Relaxed structures: Nb7Co6

In Nb7Co6, every Nb atom was replaced by Mo or Hf. Each began in the structure of Nb7Co6, and the atoms and the lattice relaxed within its symmetry.

Nb7Co6 (R-3m), relaxed in r2SCAN (our DFT code):
{"group": "R-3m", "cell": {"a": 4.954, "c": 25.87}, "sites": [["Co", "18h", 0.0086, 0.5043, 0.4116], ["Nb", "3a", 0, 0, 0], ["Nb", "6c", 0, 0, 0.1659], ["Nb", "6c", 0, 0, 0.3467], ["Nb", "6c", 0, 0, 0.4501]]}

Nb7Co6 (R-3m), relaxed in GAM (VASP):
{"group": "R-3m", "cell": {"a": 4.957, "c": 26.293}, "sites": [["Co", "18h", 0.0071, 0.5036, 0.4112], ["Nb", "3a", 0, 0, 0], ["Nb", "6c", 0, 0, 0.1664], ["Nb", "6c", 0, 0, 0.3473], ["Nb", "6c", 0, 0, 0.4505]]}

Nb7Co6 (R-3m), relaxed in r2SCAN+rVV10 (our DFT code):
{"group": "R-3m", "cell": {"a": 4.94, "c": 25.819}, "sites": [["Co", "18h", 0.0086, 0.5043, 0.4116], ["Nb", "3a", 0, 0, 0], ["Nb", "6c", 0, 0, 0.1659], ["Nb", "6c", 0, 0, 0.3468], ["Nb", "6c", 0, 0, 0.4501]]}

Nb7Co6 (R-3m), relaxed in HSE06 (our DFT code):
{"group": "R-3m", "cell": {"a": 4.959, "c": 25.508}, "sites": [["Co", "18h", 0.0079, 0.504, 0.4114], ["Nb", "3a", 0, 0, 0], ["Nb", "6c", 0, 0, 0.1667], ["Nb", "6c", 0, 0, 0.348], ["Nb", "6c", 0, 0, 0.4501]]}

Mo7Co6 (R-3m), relaxed in PBEsol (our DFT code):
{"group": "R-3m", "cell": {"a": 4.74, "c": 25.509}, "sites": [["Co", "18h", 0.0065, 0.5032, 0.412], ["Mo", "3a", 0, 0, 0], ["Mo", "6c", 0, 0, 0.1643], ["Mo", "6c", 0, 0, 0.3479], ["Mo", "6c", 0, 0, 0.4514]]}

Mo7Co6 (R-3m), relaxed in GAM (VASP):
{"group": "R-3m", "cell": {"a": 4.775, "c": 25.855}, "sites": [["Co", "18h", 0.0059, 0.5029, 0.4115], ["Mo", "3a", 0, 0, 0], ["Mo", "6c", 0, 0, 0.1644], ["Mo", "6c", 0, 0, 0.3488], ["Mo", "6c", 0, 0, 0.4517]]}

Mo7Co6 (R-3m), relaxed in r2SCAN+rVV10 (our DFT code):
{"group": "R-3m", "cell": {"a": 4.751, "c": 25.545}, "sites": [["Co", "18h", 0.0067, 0.5034, 0.4119], ["Mo", "3a", 0, 0, 0], ["Mo", "6c", 0, 0, 0.1646], ["Mo", "6c", 0, 0, 0.3475], ["Mo", "6c", 0, 0, 0.4512]]}

Mo7Co6 (R-3m), relaxed in HSE06 (our DFT code):
{"group": "R-3m", "cell": {"a": 4.74, "c": 25.428}, "sites": [["Co", "18h", 0.0072, 0.5036, 0.4118], ["Mo", "3a", 0, 0, 0], ["Mo", "6c", 0, 0, 0.1656], ["Mo", "6c", 0, 0, 0.3465], ["Mo", "6c", 0, 0, 0.4501]]}

Hf7Co6 (R-3m), relaxed in PBEsol (our DFT code):
{"group": "R-3m", "cell": {"a": 5.119, "c": 26.309}, "sites": [["Co", "18h", 0.0057, 0.5029, 0.4115], ["Hf", "3a", 0, 0, 0], ["Hf", "6c", 0, 0, 0.1671], ["Hf", "6c", 0, 0, 0.3396], ["Hf", "6c", 0, 0, 0.4461]]}

Hf7Co6 (R-3m), relaxed in GAM (VASP):
{"group": "R-3m", "cell": {"a": 5.183, "c": 26.962}, "sites": [["Co", "18h", 0.0075, 0.5037, 0.4107], ["Hf", "3a", 0, 0, 0], ["Hf", "6c", 0, 0, 0.1668], ["Hf", "6c", 0, 0, 0.3414], ["Hf", "6c", 0, 0, 0.4471]]}

Hf7Co6 (R-3m), relaxed in r2SCAN+rVV10 (our DFT code):
{"group": "R-3m", "cell": {"a": 5.159, "c": 26.196}, "sites": [["Co", "18h", 0.0047, 0.5023, 0.4116], ["Hf", "3a", 0, 0, 0], ["Hf", "6c", 0, 0, 0.1668], ["Hf", "6c", 0, 0, 0.3381], ["Hf", "6c", 0, 0, 0.4453]]}

Hf7Co6 (R-3m), relaxed in HSE06 (our DFT code):
{"group": "R-3m", "cell": {"a": 5.263, "c": 26.03}, "sites": [["Co", "18h", 0.0041, 0.502, 0.5842], ["Hf", "3a", 0, 0, 0], ["Hf", "6c", 0, 0, 0.168], ["Hf", "6c", 0, 0, 0.3283], ["Hf", "6c", 0, 0, 0.4391]]}

Hf7Co6 (R-3m), held on the lattice of Nb7Co6, relaxed in r2SCAN (our DFT code):
{"group": "R-3m", "cell": {"a": 4.954, "c": 25.87}, "sites": [["Co", "18h", 0.0062, 0.5031, 0.4109], ["Hf", "3a", 0, 0, 0], ["Hf", "6c", 0, 0, 0.167], ["Hf", "6c", 0, 0, 0.342], ["Hf", "6c", 0, 0, 0.4468]]}

Hf7Co6 (R-3m), held on the lattice of Nb7Co6, relaxed in PBEsol (our DFT code):
{"group": "R-3m", "cell": {"a": 4.917, "c": 25.78}, "sites": [["Co", "18h", 0.0062, 0.5031, 0.4112], ["Hf", "3a", 0, 0, 0], ["Hf", "6c", 0, 0, 0.1672], ["Hf", "6c", 0, 0, 0.3425], ["Hf", "6c", 0, 0, 0.4471]]}

Hf7Co6 (R-3m), held on the lattice of Nb7Co6, relaxed in GAM (VASP):
{"group": "R-3m", "cell": {"a": 4.958, "c": 26.29}, "sites": [["Co", "18h", 0.0068, 0.5034, 0.4105], ["Hf", "3a", 0, 0, 0], ["Hf", "6c", 0, 0, 0.1671], ["Hf", "6c", 0, 0, 0.3437], ["Hf", "6c", 0, 0, 0.4477]]}

Hf7Co6 (R-3m), held on the lattice of Nb7Co6, relaxed in r2SCAN+rVV10 (our DFT code):
{"group": "R-3m", "cell": {"a": 4.94, "c": 25.818}, "sites": [["Co", "18h", 0.0062, 0.5031, 0.4109], ["Hf", "3a", 0, 0, 0], ["Hf", "6c", 0, 0, 0.167], ["Hf", "6c", 0, 0, 0.3422], ["Hf", "6c", 0, 0, 0.4469]]}

Hf7Co6 (R-3m), held on the lattice of Nb7Co6, relaxed in HSE06 (our DFT code):
{"group": "R-3m", "cell": {"a": 4.959, "c": 25.508}, "sites": [["Co", "18h", 0.0033, 0.5016, 0.4109], ["Hf", "3a", 0, 0, 0], ["Hf", "6c", 0, 0, 0.1675], ["Hf", "6c", 0, 0, 0.3395], ["Hf", "6c", 0, 0, 0.4458]]}
